Relaxed structures: PtCu3

In PtCu3, every Cu atom was replaced by Fe, Ni or Ag. Each began in the structure of PtCu3, and the atoms and the lattice relaxed within its symmetry.

PtCu3 (P2/m), unstable to distortion according to a learned potential, relaxed in PBE (VASP):
{"group": "P2/m", "cell": {"a": 2.656, "b": 4.26, "c": 4.685, "beta": 96.18}, "sites": [["Cu", "1f", 0, 0.5, 0.5], ["Cu", "2m", 0.2152, 0, 0.2577], ["Pt", "1e", 0.5, 0.5, 0]]}

PtNi3 (P2/m), spin-polarized, unstable to distortion according to a learned potential, relaxed in PBE (VASP):
{"group": "P2/m", "cell": {"a": 2.591, "b": 4.328, "c": 4.445, "beta": 91.93}, "sites": [["Ni", "1f", 0, 0.5, 0.5], ["Ni", "2m", 0.2296, 0, 0.2593], ["Pt", "1e", 0.5, 0.5, 0]]}

PtAg3 (P2/m), unstable to distortion according to a learned potential, relaxed in rSCAN (VASP):
{"group": "P2/m", "cell": {"a": 2.788, "b": 4.738, "c": 5.085, "beta": 94.48}, "sites": [["Ag", "1f", 0, 0.5, 0.5], ["Ag", "2m", 0.2489, 0, 0.2475], ["Pt", "1e", 0.5, 0.5, 0]]}

PtAg3 (P2/m), held on the lattice of PtCu3, relaxed in PBE (VASP):
{"group": "P2/m", "cell": {"a": 2.656, "b": 4.26, "c": 4.685, "beta": 96.18}, "sites": [["Ag", "1f", 0, 0.5, 0.5], ["Ag", "2m", 0.2403, 0, 0.2511], ["Pt", "1e", 0.5, 0.5, 0]]}
